Mg5SeTe4 (R3m)

Mg5SeTe4 was modelled from Cd5SeTe4 (R3m; itself made from Cd5STe4 by substitution) by replacing Cd by Mg.

PBEsol: plane-wave DFT (VASP), gave the structure
MACE-MPA-0: machine-learned potential, relaxed for itself

Computing times, on virtual CPUs of a shared server
Method | k-points | One run
PBEsol (VASP) | 7×7×7 | 4.2 min on 1 CPU
MACE-MPA-0 | n/a | under 1 s on 1 CPU
One run is the wall time to compute the 10-atom cell from scratch, at fixed geometry with those k-points, plus any analysis of its bands, orbitals and charges, which differs between methods.

Spin-orbit coupling is left out of the properties listed below, though the crystal holds Te.

The crystal is trigonal, R3m (No. 160, hexagonal axes), with a = 4.480 Å, c = 54.978 Å. Its sites are Se 3a (0, 0, 0.9493); Mg 3a (0, 0, 0.9960), 3a (0, 0, 0.6038), 3a (0, 0, 0.2019), 3a (0, 0, 0.8000), 3a (0, 0, 0.3981); Te 3a (0, 0, 0.5531), 3a (0, 0, 0.1512), 3a (0, 0, 0.7493), 3a (0, 0, 0.3474).

Property | Method and value
Band gap (eV) | PBEsol gives 1.92
Formation energy (eV/atom) | PBEsol gives −0.886, MACE-MPA-0 gives −0.960
Volume per atom (Å³) | PBEsol gives 31.86, MACE-MPA-0 gives 32.73
Bulk modulus (GPa) | MACE-MPA-0 gives 39
Harmonic-mean electron mass (m_e) | PBEsol gives 0.198
Harmonic-mean hole mass (m_e) | PBEsol gives 0.46

In PBEsol the gap is direct; the valence edge is mainly Te p; the conduction edge is mainly Mg s, Te s and Se s.

At 0 K, MACE-MPA-0 finds no imaginary vibration in a supercell of 40 atoms.